Crystal record: Li4AlGa3Se8 (I-4m2)

Li4AlGa3Se8 was modelled from AgGaSe2 (P-4m2) by replacing Ag by Li, then replacing 25% of the Ga by Al in an ordered pattern.

How was it computed?
Structure relaxed by HSE06 in our DFT code. Relaxed separately: r2SCAN (our DFT code) and the machine-learned potential PET-MAD-S 1.6.

Computing times, on virtual CPUs of a shared Intel Xeon server
Method | k-points | One run
HSE06 (our DFT code) | 4×4×4 | 2.1 min on 6 CPUs
HSE06 (VASP) | 2×2×2 | not given
r2SCAN (our DFT code) | 4×4×4 | 2.6 min on 1 CPU
rSCAN (GPAW) | 4×4×4 | not given
MS-B86bl (VASP) | 4×4×4 | not given
HSE12 (VASP) | 2×2×2 | not given
PET-MAD-S 1.6 | n/a | under 1 s on 1 CPU
One run is the wall time to compute the 16-atom cell from scratch, at fixed geometry with those k-points, plus any analysis of its bands, orbitals and charges, which differs between methods. Semilocal runs correct the energies, forces and stresses of HSE06 (VASP) for a coarse k-mesh, and a single run's time leaves them out.

What does the calculation predict?
Property | Method and value
Band gap (eV) | HSE06 gives 2.39, r2SCAN gives 1.88
Formation energy (eV/atom) | HSE06 gives −1.072, r2SCAN gives −1.088, PET-MAD-S 1.6 gives −1.093
Volume per atom (Å³) | HSE06 gives 23.05, r2SCAN gives 22.99, PET-MAD-S 1.6 gives 23.06
Bulk modulus (GPa) | PET-MAD-S 1.6 gives 41
Harmonic-mean electron mass (m_e) | r2SCAN gives 0.204

In HSE06 the gap is direct in this ordered cell; the valence edge is mainly Se p; the conduction edge is mainly Ga s and Se s. LDA in the program GPAW disagrees on the band gap, giving 1.22 eV.

What is known of its stability?
At 0 K, PET-MAD-S 1.6 finds no imaginary vibration at the zone centre.

Where are the atoms?
The crystal is tetragonal (I-4m2). Its primitive cell in extended XYZ format, in Å:
16
Lattice="0 7.812 0 -7.812 0 0 3.906 3.906 6.0432" pbc="T T T"
Al 1.953 1.953 3.022
Ga -1.953 9.765 3.029
Ga -5.859 5.859 3.014
Ga -1.953 5.859 3.022
Se 0.013 1.953 1.596
Se -3.919 1.953 1.596
Se -0.003 5.859 1.574
Se -3.903 5.859 1.574
Se 1.953 7.825 4.447
Se -1.953 7.809 4.469
Se 1.953 3.893 4.447
Se -1.953 3.909 4.469
Li -0.01 0.01 0
Li -3.896 0.01 0
Li -0.01 3.896 0
Li -3.896 3.896 0